Relaxed structures: CsSnI2Br

The Br and I atoms of CsSnI2Br were arranged in different patterns on the sites that they share. All patterns used one cell of 10 atoms with 6 of these sites, and the atoms and the lattice relaxed.

CsSnI2Br (P4/mmm), P4/mmm order, relaxed in PBEsol (Quantum ESPRESSO):
{"group": "P4/mmm", "cell": {"a": 6.149, "c": 5.737}, "sites": [["Br", "1b", 0, 0, 0.5], ["Cs", "1d", 0.5, 0.5, 0.5], ["I", "2f", 0, 0.5, 0], ["Sn", "1a", 0, 0, 0]]}
